Relaxed structures: ZrNi2Si2

A uniaxial stress strained ZrNi2Si2 along [001]. Positive strain is tensile. The atoms and the rest of the lattice relaxed, so that the only stress is the imposed one.

ZrNi2Si2 (I4/mmm), relaxed in BLYP (VASP):
{"group": "I4/mmm", "cell": {"a": 3.843, "c": 9.787}, "sites": [["Ni", "4d", 0, 0.5, 0.25], ["Si", "4e", 0, 0, 0.3795], ["Zr", "2a", 0, 0, 0]]}

ZrNi2Si2 (I4/mmm), -0.75% uniaxial strain along [001], relaxed in r2SCAN (our DFT code):
{"group": "I4/mmm", "cell": {"a": 3.761, "c": 9.569}, "sites": [["Ni", "4d", 0, 0.5, 0.25], ["Si", "4e", 0, 0, 0.3788], ["Zr", "2a", 0, 0, 0]]}

ZrNi2Si2 (I4/mmm), -0.75% uniaxial strain along [001], relaxed in PBEsol (our DFT code):
{"group": "I4/mmm", "cell": {"a": 3.741, "c": 9.563}, "sites": [["Ni", "4d", 0, 0.5, 0.25], ["Si", "4e", 0, 0, 0.3793], ["Zr", "2a", 0, 0, 0]]}

ZrNi2Si2 (I4/mmm), -0.75% uniaxial strain along [001], relaxed in BLYP (VASP):
{"group": "I4/mmm", "cell": {"a": 3.854, "c": 9.713}, "sites": [["Ni", "4d", 0, 0.5, 0.25], ["Si", "4e", 0, 0, 0.3789], ["Zr", "2a", 0, 0, 0]]}

ZrNi2Si2 (I4/mmm), -0.75% uniaxial strain along [001], relaxed in r2SCAN+rVV10 (VASP):
{"group": "I4/mmm", "cell": {"a": 3.754, "c": 9.548}, "sites": [["Ni", "4d", 0, 0.5, 0.25], ["Si", "4e", 0, 0, 0.3789], ["Zr", "2a", 0, 0, 0]]}

ZrNi2Si2 (I4/mmm), -0.75% uniaxial strain along [001], relaxed in MS1 (VASP):
{"group": "I4/mmm", "cell": {"a": 3.767, "c": 9.491}, "sites": [["Ni", "4d", 0, 0.5, 0.25], ["Si", "4e", 0, 0, 0.3786], ["Zr", "2a", 0, 0, 0]]}

ZrNi2Si2 (I4/mmm), -0.75% uniaxial strain along [001], relaxed in HSE06 (our DFT code):
{"group": "I4/mmm", "cell": {"a": 3.771, "c": 9.483}, "sites": [["Ni", "4d", 0, 0.5, 0.25], ["Si", "4e", 0, 0, 0.3776], ["Zr", "2a", 0, 0, 0]]}

ZrNi2Si2 (I4/mmm), +0.75% uniaxial strain along [001], relaxed in r2SCAN (our DFT code):
{"group": "I4/mmm", "cell": {"a": 3.74, "c": 9.714}, "sites": [["Ni", "4d", 0, 0.5, 0.25], ["Si", "4e", 0, 0, 0.3799], ["Zr", "2a", 0, 0, 0]]}

ZrNi2Si2 (I4/mmm), +0.75% uniaxial strain along [001], relaxed in PBEsol (our DFT code):
{"group": "I4/mmm", "cell": {"a": 3.72, "c": 9.708}, "sites": [["Ni", "4d", 0, 0.5, 0.25], ["Si", "4e", 0, 0, 0.3804], ["Zr", "2a", 0, 0, 0]]}

ZrNi2Si2 (I4/mmm), +0.75% uniaxial strain along [001], relaxed in BLYP (VASP):
{"group": "I4/mmm", "cell": {"a": 3.833, "c": 9.86}, "sites": [["Ni", "4d", 0, 0.5, 0.25], ["Si", "4e", 0, 0, 0.38], ["Zr", "2a", 0, 0, 0]]}

ZrNi2Si2 (I4/mmm), +0.75% uniaxial strain along [001], relaxed in r2SCAN+rVV10 (VASP):
{"group": "I4/mmm", "cell": {"a": 3.733, "c": 9.692}, "sites": [["Ni", "4d", 0, 0.5, 0.25], ["Si", "4e", 0, 0, 0.3799], ["Zr", "2a", 0, 0, 0]]}

ZrNi2Si2 (I4/mmm), +0.75% uniaxial strain along [001], relaxed in MS1 (VASP):
{"group": "I4/mmm", "cell": {"a": 3.745, "c": 9.635}, "sites": [["Ni", "4d", 0, 0.5, 0.25], ["Si", "4e", 0, 0, 0.3797], ["Zr", "2a", 0, 0, 0]]}

ZrNi2Si2 (I4/mmm), +0.75% uniaxial strain along [001], relaxed in HSE06 (our DFT code):
{"group": "I4/mmm", "cell": {"a": 3.748, "c": 9.626}, "sites": [["Ni", "4d", 0, 0.5, 0.25], ["Si", "4e", 0, 0, 0.3789], ["Zr", "2a", 0, 0, 0]]}

ZrNi2Si2 (I4/mmm), +1.5% uniaxial strain along [001], relaxed in r2SCAN (our DFT code):
{"group": "I4/mmm", "cell": {"a": 3.73, "c": 9.786}, "sites": [["Ni", "4d", 0, 0.5, 0.25], ["Si", "4e", 0, 0, 0.3804], ["Zr", "2a", 0, 0, 0]]}

ZrNi2Si2 (I4/mmm), +1.5% uniaxial strain along [001], relaxed in PBEsol (our DFT code):
{"group": "I4/mmm", "cell": {"a": 3.709, "c": 9.78}, "sites": [["Ni", "4d", 0, 0.5, 0.25], ["Si", "4e", 0, 0, 0.3809], ["Zr", "2a", 0, 0, 0]]}

ZrNi2Si2 (I4/mmm), +1.5% uniaxial strain along [001], relaxed in BLYP (VASP):
{"group": "I4/mmm", "cell": {"a": 3.823, "c": 9.933}, "sites": [["Ni", "4d", 0, 0.5, 0.25], ["Si", "4e", 0, 0, 0.3805], ["Zr", "2a", 0, 0, 0]]}

ZrNi2Si2 (I4/mmm), +1.5% uniaxial strain along [001], relaxed in r2SCAN+rVV10 (VASP):
{"group": "I4/mmm", "cell": {"a": 3.723, "c": 9.764}, "sites": [["Ni", "4d", 0, 0.5, 0.25], ["Si", "4e", 0, 0, 0.3805], ["Zr", "2a", 0, 0, 0]]}

ZrNi2Si2 (I4/mmm), +1.5% uniaxial strain along [001], relaxed in MS1 (VASP):
{"group": "I4/mmm", "cell": {"a": 3.734, "c": 9.706}, "sites": [["Ni", "4d", 0, 0.5, 0.25], ["Si", "4e", 0, 0, 0.3802], ["Zr", "2a", 0, 0, 0]]}

ZrNi2Si2 (I4/mmm), +1.5% uniaxial strain along [001], relaxed in HSE06 (our DFT code):
{"group": "I4/mmm", "cell": {"a": 3.737, "c": 9.698}, "sites": [["Ni", "4d", 0, 0.5, 0.25], ["Si", "4e", 0, 0, 0.3794], ["Zr", "2a", 0, 0, 0]]}

ZrNi2Si2 (I4/mmm), +1.5% uniaxial strain along [001], other dimensions held, relaxed in r2SCAN (our DFT code):
{"group": "I4/mmm", "cell": {"a": 3.751, "c": 9.786}, "sites": [["Ni", "4d", 0, 0.5, 0.25], ["Si", "4e", 0, 0, 0.3799], ["Zr", "2a", 0, 0, 0]]}

ZrNi2Si2 (I4/mmm), +1.5% uniaxial strain along [001], other dimensions held, relaxed in PBEsol (our DFT code):
{"group": "I4/mmm", "cell": {"a": 3.73, "c": 9.78}, "sites": [["Ni", "4d", 0, 0.5, 0.25], ["Si", "4e", 0, 0, 0.3804], ["Zr", "2a", 0, 0, 0]]}

ZrNi2Si2 (I4/mmm), +1.5% uniaxial strain along [001], other dimensions held, relaxed in BLYP (VASP):
{"group": "I4/mmm", "cell": {"a": 3.843, "c": 9.933}, "sites": [["Ni", "4d", 0, 0.5, 0.25], ["Si", "4e", 0, 0, 0.38], ["Zr", "2a", 0, 0, 0]]}

ZrNi2Si2 (I4/mmm), +1.5% uniaxial strain along [001], other dimensions held, relaxed in r2SCAN+rVV10 (VASP):
{"group": "I4/mmm", "cell": {"a": 3.744, "c": 9.764}, "sites": [["Ni", "4d", 0, 0.5, 0.25], ["Si", "4e", 0, 0, 0.38], ["Zr", "2a", 0, 0, 0]]}

ZrNi2Si2 (I4/mmm), +1.5% uniaxial strain along [001], other dimensions held, relaxed in MS1 (VASP):
{"group": "I4/mmm", "cell": {"a": 3.756, "c": 9.706}, "sites": [["Ni", "4d", 0, 0.5, 0.25], ["Si", "4e", 0, 0, 0.3798], ["Zr", "2a", 0, 0, 0]]}

ZrNi2Si2 (I4/mmm), +1.5% uniaxial strain along [001], other dimensions held, relaxed in HSE06 (our DFT code):
{"group": "I4/mmm", "cell": {"a": 3.759, "c": 9.698}, "sites": [["Ni", "4d", 0, 0.5, 0.25], ["Si", "4e", 0, 0, 0.379], ["Zr", "2a", 0, 0, 0]]}
